Sb3AsS2Se4 (Cm)

Sb3AsS2Se4 was modelled from Sb2SSe2 (R-3m) by replacing 25% of the Sb by As in an ordered pattern.

Method
We optimised the atoms and lattice with plane-wave r2SCAN+D3(BJ) in our DFT code, keeping the symmetry. For comparison we relaxed it with the hybrid HSE06+D3(BJ) (our DFT code).

Computing times, on virtual CPUs of a shared AMD EPYC server
Method | k-points | One run
r2SCAN+D3(BJ) (our DFT code) | 6×4×6 | 2 min on 1 CPU
r2SCAN+rVV10+SOC (our DFT code) | 6×4×6 | 74 s on 4 CPUs
SCAN0 (VASP) | 3×2×3 | not given
HSE06+D3(BJ) (our DFT code) | 4×3×4 | 84 s on 2 CPUs
One run is the wall time to compute the 10-atom cell from scratch, at fixed geometry with those k-points, plus any analysis of its bands, orbitals and charges, which differs between methods. Semilocal runs correct the energies, forces and stresses of HSE06+D3(BJ) (our DFT code) for a coarse k-mesh, and a single run's time leaves them out.

Spin-orbit coupling is left out of the properties listed below, though the crystal holds Sb. The formation energy's elemental references include the S8 molecule. HSE06+D3(BJ) (our DFT code): In tests on layered crystals, this functional made a layer's own lattice about 1% too small, and put the layers about 3% too close. The HSE06+D3(BJ) k-mesh is coarse, which can put its gap about 0.05 eV off.

Properties
Method | Band gap (eV) | Formation energy (eV/atom) | Volume per atom (Å³)
r2SCAN+D3(BJ) | 0.49 | −0.248 | 25.53
HSE06+D3(BJ) | 0.42 | −0.243 | 23.74

In r2SCAN+D3(BJ) the gap is indirect; the valence edge is mainly Se p, S p and Sb s. SCAN0 typically makes a semiconductor's gap 0.7 eV too wide. The hybrid SCAN0 in the program VASP disagrees on the band gap, giving 1.17 eV.

Stability
At 0 K, r2SCAN+D3(BJ) finds no imaginary vibration at the zone centre, though the machine-learned potential PET-OMat-S+D3(BJ) finds a vibration that is very soft or unstable.

Structure
{"space_group": "Cm (No. 8)", "abc_angstrom": [19.165, 3.904, 6.875], "angles": [90, 96.96, 90], "sites": [["S", "2a", 0.9992, 0, 0.0112], ["S", "2a", 0.5037, 0, 0.4913], ["Se", "2a", 0.3254, 0, 0.1034], ["Se", "2a", 0.824, 0, 0.6095], ["Se", "2a", 0.1718, 0, 0.4129], ["Se", "2a", 0.6712, 0, 0.8684], ["As", "2a", 0.1031, 0, 0.6924], ["Sb", "2a", 0.5852, 0, 0.2052], ["Sb", "2a", 0.4037, 0, 0.8036], ["Sb", "2a", 0.9127, 0, 0.3021]]}